CoFeCTe (Pmn21)

This crystal was derived from RuFeCS (Pmn21; itself made from FeP by substitution) by replacing S by Te, then replacing Ru by Co.

Method
The DFT code relaxed the cell in PBEsol, with the DFT code's soft PAW datasets, plane waves to 420 eV, Gaussian smearing of 0.1 eV.

Computing times, on virtual CPUs of a shared Intel Xeon (Granite Rapids) server
Method | k-points | One run
PBEsol | 11×6×6 | 2.1 min on 2 CPUs
HSE06 | 6×3×4 | 4.6 min on 2 CPUs
One run is the wall time to compute the 8-atom cell from scratch, at fixed geometry with those k-points, plus any analysis of its bands, orbitals and charges, which differs between methods.

An atom moved by 0.9 Å as the cell relaxed, so its bonds may not be those that it was built with. The cell's proportions changed by 31% as it relaxed. The density of states is a broadened average over interpolated bands, and can be 20% or more from the value at the Fermi level itself. The properties listed below are for a state with no moment on Co or Fe. The formation energy's elemental references include diamond-cubic C.

Properties
Property | PBEsol
Formation energy (eV/atom) | 0.349
Volume per atom (Å³) | 13.20
Density of states at E_F (states/eV per atom) | 0.58

It has no band gap in PBEsol, and the states at the Fermi level are mainly Fe d and Co d. The machine-learned potential MACE-MPA-0 has no result, as it relaxes the parent to another structure.

Stability
In PBEsol it is unstable against its elements.

Structure
The crystal is orthorhombic, Pmn21 (No. 31), with a = 3.581 Å, b = 6.028 Å, c = 4.892 Å. Its sites are C 2a (0, 0.495, 0.580); Te 2a (0, 0.938, 0.990); Fe 2a (0, 0.780, 0.483); Co 2a (0, 0.533, 0.947).